Relaxed structures: HfLiTeSe

In HfLiTeSe at 8 GPa, every Li atom was replaced by Na, Cu or Au. Each began in the structure of HfLiTeSe, and the atoms and the lattice relaxed at 8 GPa within its symmetry.

HfNaTeSe (R3m), at 8 GPa, relaxed in PBEsol (VASP):
{"group": "R3m", "cell": {"a": 3.714, "c": 21.384}, "sites": [["Hf", "3a", 0, 0, 0.4935], ["Na", "3a", 0, 0, 0.0075], ["Se", "3a", 0, 0, 0.7541], ["Te", "3a", 0, 0, 0.2449]]}

HfCuTeSe (R3m), at 8 GPa, relaxed in PBEsol (VASP):
{"group": "R3m", "cell": {"a": 3.579, "c": 20.225}, "sites": [["Cu", "3a", 0, 0, 0.9908], ["Hf", "3a", 0, 0, 0.5074], ["Se", "3a", 0, 0, 0.2569], ["Te", "3a", 0, 0, 0.7449]]}
